ZrPdCu (I4mm)

This crystal was derived from HfPdCu (I4mm) by replacing Hf by Zr.

Method
The geometry is from r2SCAN (our DFT code, 500 eV cutoff) under symmetry constraints. Values from PBEsol (our DFT code) follow a separate relaxation.

Computing times, on virtual CPUs of a shared AMD EPYC server
Method | k-points | One run
r2SCAN (our DFT code) | 11×11×11 | 38 s on 1 CPU
r2SCAN (VASP) | 11×11×11 | not given
PBEsol (our DFT code) | 11×11×11 | 25 s on 1 CPU
r2SCAN+SOC (our DFT code) | 11×11×11 | 69 s on 1 CPU
HSE06 (our DFT code) | 9×9×9 | 29 s on 4 CPUs
HISS+SOC (our DFT code) | 9×9×9 | 1.8 min on 12 CPUs
One run is the wall time to compute the 3-atom cell from scratch, at fixed geometry with those k-points, plus any analysis of its bands, orbitals and charges, which differs between methods.

The plasma energy is the unscreened one, from the bands' slopes on the Fermi surface, which was sampled on a fine grid of its own, and not on the k-mesh. It is not the plasmon's energy, which is shifted by transitions between bands. Among metals that have been measured, Drude fits to optical data mostly come within 10% of such values for simple and noble metals. They are up to about 40% lower for transition metals and their compounds, and lower still for strongly correlated ones. The mean over directions is a root mean square. The product ρλ of resistivity and mean free path follows from the Fermi surface alone, which was sampled on a fine grid of its own, and not on the k-mesh. It assumes one mean free path λ for all electrons, and gives neither ρ nor λ by itself. The smaller it is, the less resistivity a thin film's or wire's surfaces add. As a guide to real films it is rough: among metals that have been measured, fits to resistivity against thickness match it for some, and are larger for most, at times tenfold. The mean over directions is a harmonic one.

Structure
The crystal is tetragonal (I4mm). Its primitive cell in POSCAR format:
ZrPdCu
1.0
0 -3.4163 0
-3.4163 0 0
1.7082 -1.7082 -4.1895
Cu Pd Zr
1 1 1
Direct
0.6683 0.3317 0.6635
0.3327 0.6673 0.3346
0.0001 0.9999 0.9997

Stability
At 0 K, PBEsol finds an imaginary vibration in a supercell of 192 atoms, which may only come from too few k-points.

Properties
Formation energy (eV/atom): r2SCAN gives −0.515, PBEsol gives −0.507
Volume per atom (Å³): r2SCAN gives 16.30, PBEsol gives 15.93
Drude plasma energy (mean over directions), in eV: r2SCAN gives 4.25, PBEsol gives 4.21
Resistivity times mean free path, ρλ (mean over directions), in 10⁻¹⁶ Ω m²: r2SCAN gives 14.4, PBEsol gives 13.7

It has no band gap in r2SCAN. It has none in HSE06 or HISS+SOC either.